Relaxed structures: HfB2

In HfB2, a fraction x of the B atoms was replaced by Al. Every composition used one cell of 9 atoms with 6 of these sites, and the atoms and the lattice relaxed.

HfB2 (P6/mmm), relaxed in LAK (VASP):
{"group": "P6/mmm", "cell": {"a": 3.147, "c": 3.503}, "sites": [["B", "2d", "1/3", "2/3", 0.5], ["Hf", "1a", 0, 0, 0]]}

Hf3Al2B4 (R32), relaxed in PBEsol (our DFT code):
{"group": "R32", "cell": {"a": 5.976, "c": 10.664}, "sites": [["Al", "6c", 0, 0, 0.156], ["B", "3b", 0, 0, 0.5], ["B", "9e", 0, 0.2978, 0.5], ["Hf", "9d", 0, 0.6458, 0]]}

Hf3Al2B4 (R32), relaxed in OFR2 (VASP):
{"group": "R32", "cell": {"a": 5.985, "c": 10.713}, "sites": [["Al", "6c", 0, 0, 0.3435], ["B", "3a", 0, 0, 0], ["B", "9d", 0, 0.2981, 0], ["Hf", "9e", 0, 0.6462, 0.5]]}

Hf3Al2B4 (R32), relaxed in HSE06 (our DFT code):
{"group": "R32", "cell": {"a": 5.982, "c": 10.794}, "sites": [["Al", "6c", 0, 0, 0.3432], ["B", "3a", 0, 0, 0], ["B", "9d", 0, 0.2982, 0], ["Hf", "9e", 0, 0.6469, 0.5]]}

Hf3Al4B2 (R32), unstable to distortion according to a learned potential, relaxed in PBEsol (our DFT code):
{"group": "R32", "cell": {"a": 6.613, "c": 10.657}, "sites": [["Al", "3a", 0, 0, 0], ["Al", "9d", 0, 0.3548, 0], ["B", "6c", 0, 0, 0.3367], ["Hf", "9e", 0, 0.6753, 0.5]]}

Hf3Al4B2 (R32), unstable to distortion according to a learned potential, relaxed in LDA (Quantum ESPRESSO):
{"group": "R32", "cell": {"a": 6.551, "c": 10.578}, "sites": [["Al", "3a", 0, 0, 0], ["Al", "9d", 0, 0.3549, 0], ["B", "6c", 0, 0, 0.3362], ["Hf", "9e", 0, 0.675, 0.5]]}

Hf3Al4B2 (R32), unstable to distortion according to a learned potential, relaxed in OFR2 (VASP):
{"group": "R32", "cell": {"a": 6.613, "c": 10.703}, "sites": [["Al", "3a", 0, 0, 0], ["Al", "9d", 0, 0.3548, 0], ["B", "6c", 0, 0, 0.3366], ["Hf", "9e", 0, 0.6742, 0.5]]}

Hf3Al4B2 (R32), unstable to distortion according to a learned potential, relaxed in LAK (VASP):
{"group": "R32", "cell": {"a": 6.626, "c": 10.931}, "sites": [["Al", "3b", 0, 0, 0.5], ["Al", "9e", 0, 0.3553, 0.5], ["B", "6c", 0, 0, 0.1639], ["Hf", "9d", 0, 0.673, 0]]}

Hf3Al4B2 (R32), unstable to distortion according to a learned potential, relaxed in HSE06 (our DFT code):
{"group": "R32", "cell": {"a": 6.607, "c": 10.846}, "sites": [["Al", "3a", 0, 0, 0], ["Al", "9d", 0, 0.3551, 0], ["B", "6c", 0, 0, 0.3363], ["Hf", "9e", 0, 0.6744, 0.5]]}

Hf3Al4B2 (R32), unstable to distortion according to a learned potential, relaxed in HISS (our DFT code):
{"group": "R32", "cell": {"a": 6.58, "c": 10.822}, "sites": [["Al", "3b", 0, 0, 0.5], ["Al", "9e", 0, 0.3551, 0.5], ["B", "6c", 0, 0, 0.1643], ["Hf", "9d", 0, 0.6739, 0]]}

Hf3Al4B2 (R32), unstable to distortion according to a learned potential, relaxed in optB88-vdW (CP2K):
{"group": "R32", "cell": {"a": 6.609, "c": 10.931}, "sites": [["Al", "3b", 0, 0, 0.5], ["Al", "9e", 0, 0.3556, 0.5], ["B", "6c", 0, 0, 0.1621], ["Hf", "9d", 0, 0.6745, 0]]}

Hf3Al5B (R32), unstable to distortion according to a learned potential, relaxed in PBEsol (our DFT code):
{"group": "R32", "cell": {"a": 7.224, "c": 9.599}, "sites": [["Al", "6c", 0, 0, 0.1509], ["Al", "9e", 0, 0.6877, 0.5], ["B", "3b", 0, 0, 0.5], ["Hf", "9d", 0, 0.3484, 0]]}

Hf3Al5B (R32), unstable to distortion according to a learned potential, relaxed in OFR2 (VASP):
{"group": "R32", "cell": {"a": 7.229, "c": 9.59}, "sites": [["Al", "6c", 0, 0, 0.1501], ["Al", "9e", 0, 0.6863, 0.5], ["B", "3b", 0, 0, 0.5], ["Hf", "9d", 0, 0.3487, 0]]}

Hf3Al5B (R32), unstable to distortion according to a learned potential, relaxed in HSE06 (our DFT code):
{"group": "R32", "cell": {"a": 7.207, "c": 9.812}, "sites": [["Al", "6c", 0, 0, 0.1499], ["Al", "9e", 0, 0.6879, 0.5], ["B", "3b", 0, 0, 0.5], ["Hf", "9d", 0, 0.3501, 0]]}

HfAl2 (P6/mmm), relaxed in r2SCAN (our DFT code):
{"group": "P6/mmm", "cell": {"a": 4.409, "c": 3.105}, "sites": [["Al", "2d", "1/3", "2/3", 0.5], ["Hf", "1a", 0, 0, 0]]}

HfAl2 (P6/mmm), relaxed in LDA (Quantum ESPRESSO):
{"group": "P6/mmm", "cell": {"a": 4.356, "c": 3.067}, "sites": [["Al", "2d", "1/3", "2/3", 0.5], ["Hf", "1a", 0, 0, 0]]}

HfAl2 (P6/mmm), relaxed in OFR2 (VASP):
{"group": "P6/mmm", "cell": {"a": 4.399, "c": 3.078}, "sites": [["Al", "2d", "1/3", "2/3", 0.5], ["Hf", "1a", 0, 0, 0]]}

HfAl2 (P6/mmm), relaxed in LAK (VASP):
{"group": "P6/mmm", "cell": {"a": 4.428, "c": 3.128}, "sites": [["Al", "2d", "1/3", "2/3", 0.5], ["Hf", "1a", 0, 0, 0]]}

HfAl2 (P6/mmm), relaxed in HSE06 (our DFT code):
{"group": "P6/mmm", "cell": {"a": 4.411, "c": 3.121}, "sites": [["Al", "2d", "1/3", "2/3", 0.5], ["Hf", "1a", 0, 0, 0]]}

HfAl2 (P6/mmm), relaxed in HISS (our DFT code):
{"group": "P6/mmm", "cell": {"a": 4.399, "c": 3.112}, "sites": [["Al", "2d", "1/3", "2/3", 0.5], ["Hf", "1a", 0, 0, 0]]}
